Relaxed structures: Sb

In pure Sb, one Sb atom in 32 was replaced by Ge, Cd or Pb. All runs used one cell of 32 atoms, in which the atoms and the lattice relaxed.

Ge substituting for Sb in Sb (R-3m), 1 in 32, relaxed in PBEsol (VASP):
{"group": "R3m", "cell": {"a": 17.155, "c": 11.102}, "sites": [["Ge", "3a", 0, 0, 0.259], ["Sb", "3a", 0, 0, 0.7372], ["Sb", "9b", 0.0783, 0.1566, 0.3966], ["Sb", "9b", 0.0833, 0.1667, 0.9303], ["Sb", "9b", 0.1651, 0.0826, 0.0721], ["Sb", "9b", 0.1669, 0.3338, 0.0703], ["Sb", "9b", 0.1669, 0.3339, 0.5971], ["Sb", "9b", 0.1671, 0.0836, 0.5974], ["Sb", "18c", 0, 0.2505, 0.7374], ["Sb", "18c", 0.0006, 0.2488, 0.2646]]}

Cd substituting for Sb in Sb (R-3m), 1 in 32, relaxed in PBEsol (VASP):
{"group": "R3m", "cell": {"a": 17.192, "c": 11.072}, "sites": [["Cd", "3a", 0, 0, 0.2596], ["Sb", "3a", 0, 0, 0.7375], ["Sb", "9b", 0, 0.5, 0.7371], ["Sb", "9b", 0.0015, 0.5008, 0.2595], ["Sb", "9b", 0.083, 0.1661, 0.4007], ["Sb", "9b", 0.0831, 0.1662, 0.9308], ["Sb", "9b", 0.164, 0.082, 0.0737], ["Sb", "9b", 0.1662, 0.0831, 0.5961], ["Sb", "18c", 0.0012, 0.2495, 0.7369], ["Sb", "18c", 0.0017, 0.2513, 0.2646]]}

Pb substituting for Sb in Sb (R-3m), 1 in 32, relaxed in PBEsol (VASP):
{"group": "R3m", "cell": {"a": 17.248, "c": 11.137}, "sites": [["Pb", "3a", 0, 0, 0.2544], ["Sb", "3a", 0, 0, 0.7369], ["Sb", "9b", 0.0023, 0.5012, 0.2604], ["Sb", "9b", 0.0834, 0.1669, 0.9307], ["Sb", "9b", 0.0839, 0.1678, 0.4046], ["Sb", "9b", 0.1667, 0.0834, 0.5978], ["Sb", "9b", 0.1669, 0.3337, 0.0702], ["Sb", "9b", 0.1687, 0.0844, 0.0677], ["Sb", "18c", 0.0007, 0.2502, 0.2657], ["Sb", "18c", 0.0009, 0.2501, 0.7368]]}
